Relaxed structures: Al2BN3

In Al2BN3, every Al atom was replaced by Sc or In. Each began in the structure of Al2BN3, and the atoms and the lattice relaxed within its symmetry.

Al2BN3 (P63mc), unstable to distortion according to a learned potential, relaxed in BLYP (SIESTA):
{"group": "P6_3mc", "cell": {"a": 3.0, "c": 14.531}, "sites": [["Al", "2b", "1/3", "2/3", 0.3382], ["Al", "2b", "1/3", "2/3", 0.6596], ["B", "2b", "1/3", "2/3", 0.0078], ["N", "2b", "1/3", "2/3", 0.1138], ["N", "2b", "1/3", "2/3", 0.4703], ["N", "2b", "1/3", "2/3", 0.7903]]}

Sc2BN3 (P63mc), unstable to distortion according to a learned potential, relaxed in BLYP (SIESTA):
{"group": "P6_3mc", "cell": {"a": 3.364, "c": 15.221}, "sites": [["B", "2b", "1/3", "2/3", 0.013], ["N", "2b", "1/3", "2/3", 0.1085], ["N", "2b", "1/3", "2/3", 0.48], ["N", "2b", "1/3", "2/3", 0.789], ["Sc", "2b", "1/3", "2/3", 0.3399], ["Sc", "2b", "1/3", "2/3", 0.6496]]}

In2BN3 (P63mc), unstable to distortion according to a learned potential, relaxed in BLYP (SIESTA):
{"group": "P6_3mc", "cell": {"a": 3.372, "c": 16.506}, "sites": [["B", "2b", "1/3", "2/3", 0.0117], ["In", "2b", "1/3", "2/3", 0.3452], ["In", "2b", "1/3", "2/3", 0.657], ["N", "2b", "1/3", "2/3", 0.1012], ["N", "2b", "1/3", "2/3", 0.4777], ["N", "2b", "1/3", "2/3", 0.7872]]}
